Relaxed structures: SrIrIn4

In SrIrIn4, a fraction x of the Sr atoms was replaced by Ca. Every composition used one cell of 12 atoms with 2 of these sites, and the atoms and the lattice relaxed.

SrIrIn4 (Pmma), relaxed in r2SCAN (VASP):
{"group": "Pmma", "cell": {"a": 8.688, "b": 4.365, "c": 7.686}, "sites": [["In", "2a", 0, 0, 0], ["In", "2f", 0.25, 0.5, 0.0586], ["In", "4j", 0.0671, 0.5, 0.6916], ["Ir", "2e", 0.25, 0, 0.8102], ["Sr", "2e", 0.25, 0, 0.3943]]}

SrIrIn4 (Pmma), relaxed in PBEsol (VASP):
{"group": "Pmma", "cell": {"a": 8.63, "b": 4.315, "c": 7.612}, "sites": [["In", "2a", 0, 0, 0], ["In", "2f", 0.25, 0.5, 0.0587], ["In", "4j", 0.0661, 0.5, 0.6895], ["Ir", "2e", 0.25, 0, 0.8081], ["Sr", "2e", 0.25, 0, 0.3933]]}

SrIrIn4 (Pmma), relaxed in vdW-DF2 (VASP):
{"group": "Pmma", "cell": {"a": 9.039, "b": 4.52, "c": 8.104}, "sites": [["In", "2a", 0, 0, 0], ["In", "2f", 0.25, 0.5, 0.0685], ["In", "4j", 0.0657, 0.5, 0.6905], ["Ir", "2e", 0.25, 0, 0.8089], ["Sr", "2e", 0.25, 0, 0.4029]]}

SrIrIn4 (Pmma), relaxed in LDA (SIESTA):
{"group": "Pmma", "cell": {"a": 8.562, "b": 4.258, "c": 7.529}, "sites": [["In", "2a", 0, 0, 0], ["In", "2f", 0.25, 0.5, 0.06], ["In", "4j", 0.0646, 0.5, 0.6874], ["Ir", "2e", 0.25, 0, 0.8054], ["Sr", "2e", 0.25, 0, 0.3935]]}

SrCaIr2In8 (Pmm2), relaxed in PBEsol (VASP):
{"group": "Pmm2", "cell": {"a": 4.273, "b": 8.644, "c": 7.522}, "sites": [["Ca", "1a", 0, 0, 0.599], ["In", "1c", 0.5, 0, 0.9338], ["In", "1d", 0.5, 0.5, 0.0597], ["In", "2g", 0, 0.2468, 0.9984], ["In", "2h", 0.5, 0.1832, 0.3152], ["In", "2h", 0.5, 0.3133, 0.6889], ["Ir", "1a", 0, 0, 0.1983], ["Ir", "1b", 0, 0.5, 0.8106], ["Sr", "1b", 0, 0.5, 0.3936]]}

SrCaIr2In8 (Pmm2), relaxed in vdW-DF2 (VASP):
{"group": "Pmm2", "cell": {"a": 4.487, "b": 9.049, "c": 7.972}, "sites": [["Ca", "1a", 0, 0, 0.5858], ["In", "1c", 0.5, 0, 0.9174], ["In", "1d", 0.5, 0.5, 0.069], ["In", "2g", 0, 0.2433, 0.9978], ["In", "2h", 0.5, 0.1841, 0.3145], ["In", "2h", 0.5, 0.3141, 0.6896], ["Ir", "1a", 0, 0, 0.2052], ["Ir", "1b", 0, 0.5, 0.816], ["Sr", "1b", 0, 0.5, 0.4029]]}

SrCaIr2In8 (Pmm2), relaxed in LDA (SIESTA):
{"group": "Pmm2", "cell": {"a": 4.217, "b": 8.576, "c": 7.44}, "sites": [["Ca", "1a", 0, 0, 0.5984], ["In", "1c", 0.5, 0, 0.9318], ["In", "1d", 0.5, 0.5, 0.0613], ["In", "2g", 0, 0.2467, 0.9983], ["In", "2h", 0.5, 0.1846, 0.3172], ["In", "2h", 0.5, 0.3117, 0.6875], ["Ir", "1a", 0, 0, 0.2006], ["Ir", "1b", 0, 0.5, 0.808], ["Sr", "1b", 0, 0.5, 0.394]]}

CaIrIn4 (Pmma), relaxed in r2SCAN (VASP):
{"group": "Pmma", "cell": {"a": 8.717, "b": 4.273, "c": 7.491}, "sites": [["Ca", "2e", 0.25, 0, 0.4017], ["In", "2a", 0, 0, 0], ["In", "2f", 0.25, 0.5, 0.0673], ["In", "4j", 0.0651, 0.5, 0.6858], ["Ir", "2e", 0.25, 0, 0.8059]]}

CaIrIn4 (Pmma), relaxed in PBEsol (VASP):
{"group": "Pmma", "cell": {"a": 8.667, "b": 4.223, "c": 7.438}, "sites": [["Ca", "2e", 0.25, 0, 0.4013], ["In", "2a", 0, 0, 0], ["In", "2f", 0.25, 0.5, 0.0678], ["In", "4j", 0.0644, 0.5, 0.6846], ["Ir", "2e", 0.25, 0, 0.8049]]}

CaIrIn4 (Pmma), relaxed in vdW-DF2 (VASP):
{"group": "Pmma", "cell": {"a": 9.091, "b": 4.44, "c": 7.822}, "sites": [["Ca", "2e", 0.25, 0, 0.4125], ["In", "2a", 0, 0, 0], ["In", "2f", 0.25, 0.5, 0.0816], ["In", "4j", 0.0652, 0.5, 0.6845], ["Ir", "2e", 0.25, 0, 0.8032]]}

CaIrIn4 (Pmma), relaxed in LDA (SIESTA):
{"group": "Pmma", "cell": {"a": 8.598, "b": 4.168, "c": 7.361}, "sites": [["Ca", "2e", 0.25, 0, 0.402], ["In", "2a", 0, 0, 0], ["In", "2f", 0.25, 0.5, 0.0699], ["In", "4j", 0.0629, 0.5, 0.6832], ["Ir", "2e", 0.25, 0, 0.8026]]}
